Relaxed structures: In2PbBr6

One point defect at a time was put into In2PbBr6: In vacancy (site 1 of 2); Cu interstitial. The perfect cell has 36 atoms. Its lattice was held, and the atoms relaxed.

In2PbBr6 (R3), relaxed in r2SCAN:
{"group": "R3", "cell": {"a": 7.548, "c": 18.68}, "sites": [["Br", "9b", 0.0092, 0.5991, 0.9451], ["Br", "9b", 0.1036, 0.3517, 0.7757], ["In", "3a", 0, 0, 0.2012], ["In", "3a", 0, 0, 0.4838], ["Pb", "3a", 0, 0, 0.9984]]}

In2PbBr6 (R3), relaxed in PBEsol:
{"group": "R3", "cell": {"a": 7.423, "c": 18.528}, "sites": [["Br", "9b", 0.0144, 0.4328, 0.5582], ["Br", "9b", 0.0737, 0.7343, 0.3878], ["In", "3a", 0, 0, 0.5141], ["In", "3a", 0, 0, 0.7999], ["Pb", "3a", 0, 0, 0.0023]]}

A neutral In vacancy (site 1 of 2) in In2PbBr6 (R3), 36-atom cell, relaxed in r2SCAN:
35
Lattice="0 -8.7153 -6.2266 -7.5476 4.3576 -6.2266 7.5476 4.3576 -6.2266" pbc="T T T"
In 3.977 -2.214 -15.127
Br -1.329 -2.163 -14.69
Br -1.43 1.797 -14.697
Br 2.19 0.64 -14.184
Pb -3.385 1.988 -12.329
Pb 3.5 2.968 -12.155
Br 4.761 -4.464 -11.513
Br 5.1 -0.453 -11.498
Br -2.425 4.858 -11.475
Br 0.263 2.295 -11.376
Br 1.6 -2.215 -11.259
Br -6.19 -1.979 -11.28
Br 1.324 5.993 -11.268
Br -2.448 -0.702 -11.176
Br -3.108 -4.364 -11.034
In 3.969 -2.317 -10.018
In -0.215 4.425 -9.874
In -4.008 -2.296 -9.662
In -0.105 0.056 -8.999
Br 6.575 2.309 -8.49
Br -0.544 -6.32 -8.397
Br 2.837 -4.411 -8.366
Br -4.893 0.026 -8.336
Br -4.659 4.613 -8.295
Br 3.075 -0.555 -8.213
Br -1.601 2.808 -8.173
Br 1.784 4.002 -8.135
Br -1.972 -2.29 -7.831
Pb -0.027 3.973 -5.83
Br 1.312 -2.372 -5.41
Br 1.75 1.817 -5.168
Br -2.287 0.612 -5.137
In 0.036 -4.124 -3.719
In 3.832 2.248 -3.533
Pb 0.291 0.162 -0.771

A neutral In vacancy (site 1 of 2) in In2PbBr6 (R3), 36-atom cell, relaxed in PBEsol:
35
Lattice="0 -8.5709 -6.1759 -7.4227 4.2855 -6.1759 7.4227 4.2855 -6.1759" pbc="T T T"
In 3.836 -2.317 -15.038
Br -1.317 1.85 -14.662
Br -1.26 -2.134 -14.545
Br 2.195 0.543 -14.078
Pb -3.244 1.945 -12.254
Pb 3.456 2.733 -12.046
Br 4.659 -4.353 -11.409
Br 5.002 -0.272 -11.391
Br 0.175 2.242 -11.428
Br -2.477 4.842 -11.388
Br 1.577 -2.051 -11.222
Br -6.03 -1.976 -11.217
Br 1.314 5.894 -11.2
Br -2.345 -0.727 -11.139
Br -2.959 -4.379 -10.937
In 3.908 -2.174 -9.937
In -0.252 4.325 -9.855
In -3.889 -2.293 -9.592
In -0.062 0.08 -9.032
Br 6.463 2.196 -8.349
Br 2.793 -4.213 -8.24
Br -4.791 -0.028 -8.242
Br -1.638 2.713 -8.173
Br 1.788 3.729 -8.212
Br -4.576 4.596 -8.164
Br -0.677 -6.319 -8.089
Br 3.011 -0.476 -8.102
Br -1.859 -2.241 -7.789
Pb -0.092 4.147 -6
Br 1.404 -2.287 -5.265
Br -2.277 0.48 -5.036
Br 1.503 1.984 -4.959
In 0.1 -4.094 -3.649
In 3.705 2.281 -3.48
Pb 0.282 0.036 -0.63

A neutral Cu interstitial in In2PbBr6 (R3), 36-atom cell, spin-polarized, relaxed in r2SCAN:
37
Lattice="0 -8.7153 -6.2266 -7.5476 4.3576 -6.2266 7.5476 4.3576 -6.2266" pbc="T T T"
In -3.757 -2.305 -15.295
In 3.795 -2.185 -15.198
In -0.071 4.267 -15.126
Br -0.655 -2.276 -14.503
Br 2.253 0.591 -14.331
Br -1.509 1.614 -14.269
Pb -0.242 -4.23 -12.368
Pb -3.572 2.069 -12.38
Pb 0.029 8.542 -12.416
Pb 3.885 2.084 -12.349
Br -3.306 -4.3 -11.502
Br -2.014 4.729 -11.484
Br 5.339 -0.378 -11.39
Br 4.741 -4.574 -11.345
Br -6.131 -1.806 -11.254
Br 1.291 -1.827 -11.256
Br -2.293 -0.595 -11.334
Br 1.549 5.955 -11.338
Br 0.892 2.1 -11.171
In 3.803 -2.317 -9.993
In -3.904 -2.256 -9.907
In 0.047 4.289 -9.896
In -0.169 -0.177 -9.105
Br -5.562 3.582 -8.46
Br -1.737 -2.878 -8.378
Br -1.565 2.825 -8.284
Br 5.927 2.815 -8.3
Br -0.49 -6.706 -8.187
Br -4.318 -0.188 -8.233
Br 3.349 -0.032 -8.107
Br 2.396 -3.868 -8.006
Br 2.004 3.935 -8.046
Cu 1.338 -0.177 -6.917
Br 0.522 -1.934 -5.493
Br 1.307 1.68 -5.264
Br -2.307 0.523 -5.143
In -0.142 -0.014 -3.706

A neutral Cu interstitial in In2PbBr6 (R3), 36-atom cell, spin-polarized, relaxed in PBEsol:
37
Lattice="0 -8.5709 -6.1759 -7.4227 4.2855 -6.1759 7.4227 4.2855 -6.1759" pbc="T T T"
In 3.755 -2.128 -15.129
In -0.089 4.228 -15.074
Br -0.672 -2.209 -14.366
Br 2.184 0.54 -14.217
Br -1.451 1.593 -14.146
Pb -0.231 -4.154 -12.254
Pb -3.52 2.048 -12.266
Pb 0.046 8.414 -12.318
Pb 3.786 2.049 -12.242
Br -3.243 -4.247 -11.421
Br -2.01 4.664 -11.396
Br 4.662 -4.523 -11.263
Br 5.264 -0.387 -11.324
Br 1.533 5.881 -11.254
Br -6.056 -1.778 -11.186
Br -2.243 -0.552 -11.212
Br 1.264 -1.79 -11.142
Br 0.867 2.038 -11.063
In 3.753 -2.293 -9.886
In -3.849 -2.221 -9.81
In 0.038 4.233 -9.793
In -0.165 -0.14 -8.975
In -3.717 6.275 -9.047
Br -5.443 3.502 -8.385
Br -1.702 -2.828 -8.281
Br -1.562 2.757 -8.2
Br 5.798 2.762 -8.217
Br -0.479 -6.562 -8.135
Br -4.305 -0.168 -8.14
Br 3.329 0.002 -8.075
Br 2.001 3.893 -7.967
Br 2.355 -3.84 -7.931
Cu 1.391 -0.197 -6.826
Br 0.55 -1.942 -5.46
Br -2.282 0.486 -5.151
Br 1.3 1.658 -5.242
In -0.145 -0.026 -3.673
